Crystal record: Ge2SSeTe2 (C2)

This crystal was modelled from Sn2SSeTe2 (C2; itself made from SnS2 by substitution) by replacing Sn by Ge.

We optimised the atoms and lattice with plane-wave PBEsol in our DFT code, keeping the symmetry. We then ran the hybrid HSE06 (VASP) on the result.

Computing times, on virtual CPUs of a shared Intel Xeon server
Method | k-points | One run
PBEsol (our DFT code) | 5×5×6 | 85 s on 1 CPU
r2SCAN (GPAW) | 5×5×6 | not given
HSE06 (VASP) | 3×3×3 | not given
One run is the wall time to compute the 6-atom cell from scratch, at fixed geometry with those k-points, plus any analysis of its bands, orbitals and charges, which differs between methods.

The cell's proportions changed by 31% as it relaxed. Spin-orbit coupling is left out of the properties listed below, though the crystal holds Te. The formation energy's elemental references include the S8 molecule. For the thermal conductivity, force constants were fitted to randomly displaced supercells, with k-meshes of their own, for the phonons' Boltzmann equation with three-phonon, four-phonon and isotope scattering. The crystal is perfect, ordered and at its 0 K volume, and conduction and scattering by electrons are left out. With PBEsol, half of about 90 measured crystals came within a fifth and nine in ten within a factor of 1.7, not counting the softest and most anharmonic, for which no value is given. Heat that tunnels between modes is added, by Wigner's formula. A random alloy can conduct several times less than an ordered one, and tens of times less if its masses differ widely.

data_Ge2SSeTe2
_symmetry_space_group_name_H-M 'C2'
_symmetry_Int_Tables_number 5
_cell_length_a 11.5
_cell_length_b 6.073
_cell_length_c 5.528
_cell_angle_alpha 90
_cell_angle_beta 115.92
_cell_angle_gamma 90
loop_
_atom_site_label
_atom_site_fract_x
_atom_site_fract_y
_atom_site_fract_z
S1 0 0.1167 0
Se1 0 0.6619 0.5
Ge1 0.3774 0.3903 0.1138
Te1 0.2218 0.5954 0.266

Band gap (eV): PBEsol gives 0.18, HSE06 gives 0.83
Formation energy (eV/atom): PBEsol gives −0.113
Volume per atom (Å³): PBEsol gives 28.94
Mean lattice thermal conductivity at 300 K (W/(m K)): PBEsol gives 1.06

OptPBE-vdW in the program VASP has no result, as it relaxes the parent to another structure. The machine-learned potential PET-MAD-S 1.6 has no result, as it relaxes the parent to another structure.

At 0 K, PBEsol finds no imaginary vibration at the zone centre.